Relaxed structures: MoNi4

Films of MoNi4 with (101) faces were cut to different thicknesses. Each has the bulk's composition, and bare surfaces. The in-plane lattice was held at the bulk's, and all atoms relaxed.

The (101) surface of MoNi4 (I4/m), 6.0 Å film, relaxed in r2SCAN:
10
Lattice="4.3795 0.0004 0 -0.7082 4.3219 0 0 0 18.3733" pbc="T T F"
Ni 1.448 1.009 6.637
Ni 2.922 4.254 7.178
Mo 0.692 3.13 7.729
Ni 2.906 2.003 8.239
Ni 0.677 0.934 8.92
Ni 2.158 4.098 9.453
Ni -0.071 3.03 10.134
Mo 2.143 1.902 10.644
Ni -0.087 0.779 11.195
Ni 1.387 4.023 11.736

The (101) surface of MoNi4 (I4/m), 6.0 Å film, relaxed in PBEsol:
10
Lattice="4.3657 0 0 -0.7064 4.3082 0 0 0 18.3733" pbc="T T F"
Ni 1.438 1.008 6.639
Ni 2.91 4.237 7.178
Mo 0.691 3.122 7.732
Ni 2.895 1.995 8.244
Ni 0.674 0.931 8.92
Ni 2.152 4.085 9.454
Ni -0.069 3.021 10.13
Mo 2.135 1.895 10.642
Ni -0.085 0.779 11.195
Ni 1.387 4.008 11.734

The (101) surface of MoNi4 (I4/m), 8.9 Å film, relaxed in r2SCAN:
15
Lattice="4.3795 0.0004 0 -0.7082 4.3219 0 0 0 21.3566" pbc="T T F"
Ni 1.408 1.01 6.622
Ni 2.905 4.256 7.187
Mo 0.707 3.137 7.73
Ni 2.903 2.001 8.214
Ni 0.664 0.929 8.924
Ni 2.148 4.12 9.485
Ni -0.051 3.026 10.066
Mo 2.126 1.914 10.678
Ni -0.076 0.803 11.29
Ni 1.396 4.031 11.871
Ni 3.588 2.9 12.433
Ni 1.349 1.828 13.143
Mo 3.546 0.692 13.626
Ni 0.639 3.895 14.17
Ni 2.844 2.819 14.734

The (101) surface of MoNi4 (I4/m), 8.9 Å film, relaxed in PBEsol:
15
Lattice="4.3657 0 0 -0.7064 4.3082 0 0 0 21.3566" pbc="T T F"
Ni 1.403 1.009 6.631
Ni 2.895 4.239 7.191
Mo 0.704 3.127 7.736
Ni 2.892 1.994 8.226
Ni 0.662 0.925 8.927
Ni 2.14 4.106 9.488
Ni -0.051 3.015 10.069
Mo 2.119 1.908 10.678
Ni -0.076 0.801 11.288
Ni 1.392 4.018 11.868
Ni 3.577 2.891 12.43
Ni 1.346 1.822 13.131
Mo 3.535 0.689 13.621
Ni 0.637 3.885 14.165
Ni 2.836 2.807 14.725

The (101) surface of MoNi4 (I4/m), 11.9 Å film, relaxed in r2SCAN:
20
Lattice="4.3795 0.0004 0 -0.7082 4.3219 0 0 0 24.3399" pbc="T T F"
Ni 1.405 1.006 6.616
Ni 2.899 4.253 7.179
Mo 0.707 3.133 7.733
Ni 2.904 2.002 8.197
Ni 0.662 0.925 8.913
Ni 2.147 4.12 9.484
Ni -0.056 3.026 10.067
Mo 2.123 1.912 10.676
Ni -0.085 0.806 11.279
Ni 1.386 4.023 11.88
Ni 3.576 2.924 12.46
Ni 1.375 1.818 13.061
Mo 3.546 0.713 13.664
Ni 0.637 3.92 14.272
Ni 2.814 2.827 14.856
Ni 0.628 1.699 15.427
Ni 2.766 0.624 16.143
Mo -0.125 3.814 16.607
Ni 2.062 2.694 17.161
Ni -0.115 1.619 17.724

The (101) surface of MoNi4 (I4/m), 11.9 Å film, relaxed in PBEsol:
20
Lattice="4.3657 0 0 -0.7064 4.3082 0 0 0 24.3399" pbc="T T F"
Ni 1.399 1.006 6.629
Ni 2.889 4.237 7.187
Mo 0.704 3.124 7.742
Ni 2.892 1.995 8.213
Ni 0.659 0.922 8.921
Ni 2.138 4.107 9.491
Ni -0.056 3.016 10.074
Mo 2.116 1.906 10.679
Ni -0.085 0.805 11.281
Ni 1.382 4.01 11.88
Ni 3.563 2.914 12.46
Ni 1.37 1.811 13.059
Mo 3.536 0.71 13.66
Ni 0.635 3.909 14.266
Ni 2.807 2.817 14.849
Ni 0.626 1.694 15.419
Ni 2.759 0.621 16.126
Mo -0.125 3.801 16.598
Ni 2.056 2.687 17.152
Ni -0.113 1.61 17.711
